Orthorhombic Ag2ZnSnS4 from first principles

This crystal was built from Cu2ZnSnS4 (Pmn21) by rearranging the Zn and Sn atoms into a pattern of space group Pmc21, then replacing Cu by Ag.

The geometry is from r2SCAN (our DFT code, 500 eV cutoff) under symmetry constraints. Single-point runs followed with the hybrid HSE06 (our DFT code). Values from PBEsol (our DFT code) follow a separate relaxation.

Computing times, on virtual CPUs of a shared AMD EPYC server
Method | k-points | One run
r2SCAN (our DFT code) | 3×4×4 | 1.8 min on 1 CPU
r2SCAN (GPAW) | 3×4×4 | not given
PBEsol (our DFT code) | 3×4×4 | 52 s on 1 CPU
r2SCAN-L (VASP) | 3×4×4 | not given
r2SCAN+SOC (our DFT code) | 3×4×4 | 74 s on 4 CPUs
revM06 (VASP) | 2×2×2 | not given
HSE06 (our DFT code) | 2×2×2 | 78 s on 1 CPU
One run is the wall time to compute the 16-atom cell from scratch, at fixed geometry with those k-points, plus any analysis of its bands, orbitals and charges, which differs between methods.

The formation energy's elemental references include the S8 molecule.

The crystal is orthorhombic (Pmc21). Its primitive cell in POSCAR format:
Ag2ZnSnS4
1.0
7.7349 0 0
0 7.1746 0
0 0 6.6618
S Ag Zn Sn
8 4 2 2
Direct
0 0.6452 0.1671
0.5 0.3531 0.6523
0 0.3689 0.6671
0.5 0.661 0.1523
0.2424 0.8365 0.6222
0.2424 0.1776 0.1222
0.7576 0.8365 0.6222
0.7576 0.1776 0.1222
0.2232 0.8408 0.0018
0.2232 0.1733 0.5018
0.7768 0.8408 0.0018
0.7768 0.1733 0.5018
0 0.6485 0.5089
0 0.3656 0.0089
0.5 0.3397 0.0247
0.5 0.6745 0.5247

Property | Method and value
Band gap (eV) | r2SCAN gives 0.52, HSE06 gives 1.15, PBEsol gives 0.00
Formation energy (eV/atom) | r2SCAN gives −0.463, PBEsol gives −0.356
Volume per atom (Å³) | r2SCAN gives 23.11, PBEsol gives 22.35
Bulk modulus (GPa) | PBEsol gives 61

In r2SCAN the gap is direct; the valence edge is mainly S p and Ag d. revM06 typically makes a semiconductor's gap 1.3 eV too wide. The hybrid revM06 in the program VASP disagrees on the band gap, giving 2.76 eV.

A sample of this composition has been made, with a cell that fits I-4 (Mangelis et al., 2019).

At 0 K, PBEsol finds no imaginary vibration at the zone centre.